Relaxed structures: SeO2

In SeO2, one Se atom in 8 (site 2 of 2) was replaced by P or Au. All runs used one cell of 24 atoms, in which the atoms and the lattice relaxed.

P substituting for Se (site 2 of 2) in SeO2 (Pmc21), 1 in 8, spin-polarized, relaxed in HSE06+D3 (VASP):
24
Lattice="-5.0489 4.5257 -0.0375 5.0489 4.5257 -0.0375 0 4.5825 -7.7903" pbc="T T T"
O -3.788 9.826 -7.603
O -1.261 9.826 -7.603
O 1.289 9.858 -7.603
O 3.76 9.858 -7.603
O -0.014 12.537 -6.386
O 0.014 8.011 -6.348
Se 2.524 7.887 -4.943
Se -2.524 7.952 -4.86
O 2.524 6.289 -4.716
O -2.524 6.346 -4.639
Se -0.026 5.063 -3.883
Se 0.026 9.588 -3.921
O -1.259 3.779 -3.712
O 1.259 8.304 -3.75
O -1.26 8.371 -3.673
O 1.26 3.846 -3.635
O -0.097 5.625 -2.369
O 0.097 10.15 -2.406
Se -2.524 5.684 -1.021
O -2.524 2.743 -0.677
O 2.524 2.75 -0.719
P 2.524 5.785 -0.667
Se 0.002 4.022 -0.061
Se -0.002 8.547 -0.098

P substituting for Se (site 2 of 2) in SeO2 (Pmc21), 1 in 8, spin-polarized, relaxed in r2SCAN+D3(BJ) (our DFT code):
24
Lattice="-5.0707 4.506 -0.0452 5.0707 4.506 -0.0452 0 4.5788 -7.4324" pbc="T T T"
O -3.804 9.733 -7.232
O -1.267 9.733 -7.232
O 1.294 9.772 -7.231
O 3.776 9.772 -7.231
O 0.008 7.859 -6.076
O -0.008 12.365 -6.121
Se 2.535 7.891 -4.754
Se -2.535 7.947 -4.688
O 2.535 6.298 -4.468
O -2.535 6.344 -4.41
Se -0.02 5.122 -3.768
Se 0.02 9.628 -3.813
O 1.265 8.349 -3.557
O -1.265 3.843 -3.511
O -1.267 8.403 -3.493
O 1.267 3.897 -3.448
O -0.084 5.743 -2.27
O 0.084 10.249 -2.316
Se -2.535 5.638 -1.011
P 2.535 5.709 -0.657
O -2.535 2.698 -0.641
O 2.535 2.719 -0.645
Se 0.006 8.438 -0.172
Se -0.006 3.933 -0.127

Au substituting for Se (site 2 of 2) in SeO2 (Pmc21), 1 in 8, spin-polarized, relaxed in HSE06+D3 (VASP):
24
Lattice="-4.8959 4.5224 -0.4165 5.2422 4.9179 -0.0791 -0.0356 5.091 -7.71" pbc="T T T"
O -3.681 10.193 -8.008
Se 0.349 9.453 -7.867
O 4.057 9.57 -7.668
O -1.062 10.611 -7.727
O 1.583 10.587 -7.458
O -4.275 8.157 -6.537
O 0.168 8.815 -6.36
Se -2.342 8.443 -5.218
O -2.153 6.869 -4.951
Se 2.517 8.688 -5.017
O 2.372 7.139 -4.616
Se -0.055 5.448 -4.113
Se -0.069 10.359 -4.079
O -1.29 4.136 -3.925
O -1.158 9.049 -3.861
O 1.413 9.466 -3.747
O 1.242 4.292 -3.645
O -0.182 6.145 -2.661
O 4.711 6.474 -2.096
Se -2.253 5.677 -1.34
O 2.439 7.735 -1.325
Au 3.181 5.976 -0.87
O 2.266 2.706 -0.821
Se 0.877 8.418 -0.486

Au substituting for Se (site 2 of 2) in SeO2 (Pmc21), 1 in 8, spin-polarized, relaxed in rVV10 (our DFT code):
24
Lattice="-5.1362 4.5451 -0.395 5.3653 4.8007 -0.0543 -0.1164 5.0201 -7.4224" pbc="T T T"
O -3.967 10.172 -7.715
O -1.257 10.377 -7.405
O 4.07 9.557 -7.139
O 1.461 10.386 -7.094
O -4.558 8.038 -6.275
O 0.024 8.498 -6.134
Se -2.57 8.357 -5.052
Se 2.462 8.535 -4.89
O -2.383 6.758 -4.714
O 2.314 6.945 -4.494
Se -0.107 5.419 -4.033
Se -0.182 10.312 -3.919
O -1.394 4.054 -3.801
O -1.336 9.021 -3.628
O 1.311 9.369 -3.519
O 1.227 4.259 -3.448
O -0.261 6.173 -2.565
O -0.54 1.695 -1.878
Se -2.379 5.688 -1.357
O 2.382 7.615 -1.373
Au 3.202 5.925 -0.755
O 2.463 2.746 -0.741
Se 0.737 8.324 -0.51
Se 0.347 4.199 -0.223

Au substituting for Se (site 2 of 2) in SeO2 (Pmc21), 1 in 8, spin-polarized, relaxed in r2SCAN+D3(BJ) (our DFT code):
24
Lattice="-4.9827 4.5137 -0.3752 5.2402 4.8078 -0.0475 -0.0858 4.9861 -7.3935" pbc="T T T"
O -3.799 10.079 -7.621
O -1.164 10.434 -7.362
O 4.012 9.435 -7.221
O 1.481 10.357 -7.086
O -4.422 7.976 -6.241
O 0.048 8.531 -6.111
Se -2.481 8.318 -5.009
Se 2.459 8.509 -4.81
O -2.319 6.748 -4.674
O 2.332 6.953 -4.405
Se -0.092 5.398 -3.989
Se -0.14 10.216 -3.902
O -1.339 4.074 -3.742
O -1.267 8.945 -3.635
O 1.206 4.251 -3.459
O 1.315 9.276 -3.519
O -0.213 6.146 -2.555
O 4.732 6.399 -1.969
Se -2.318 5.673 -1.29
O 2.395 7.636 -1.262
O 2.323 2.721 -0.751
Au 3.155 5.893 -0.779
Se 0.786 8.303 -0.464
Se 0.329 4.262 -0.193

Au substituting for Se (site 2 of 2) in SeO2 (Pmc21), 1 in 8, spin-polarized, relaxed in r2SCAN+rVV10 (our DFT code):
24
Lattice="-4.9869 4.4966 -0.3564 5.2327 4.7765 -0.0414 -0.0852 4.9451 -7.2924" pbc="T T T"
O -3.804 10.022 -7.498
O -1.173 10.365 -7.244
O 4.01 9.368 -7.097
O 1.468 10.283 -6.979
O -4.42 7.913 -6.13
O 0.038 8.443 -6.024
Se -2.5 8.263 -4.937
Se 2.451 8.445 -4.742
O -2.342 6.694 -4.585
O 2.333 6.886 -4.331
Se -0.095 5.374 -3.939
Se -0.145 10.155 -3.849
O -1.336 4.047 -3.681
O -1.274 8.891 -3.565
O 1.304 9.205 -3.452
O 1.206 4.235 -3.397
O -0.217 6.128 -2.506
O 4.734 6.369 -1.937
Se -2.323 5.662 -1.273
O 2.394 7.606 -1.237
Au 3.151 5.862 -0.758
O 2.321 2.727 -0.738
Se 0.778 8.259 -0.449
Se 0.318 4.231 -0.201
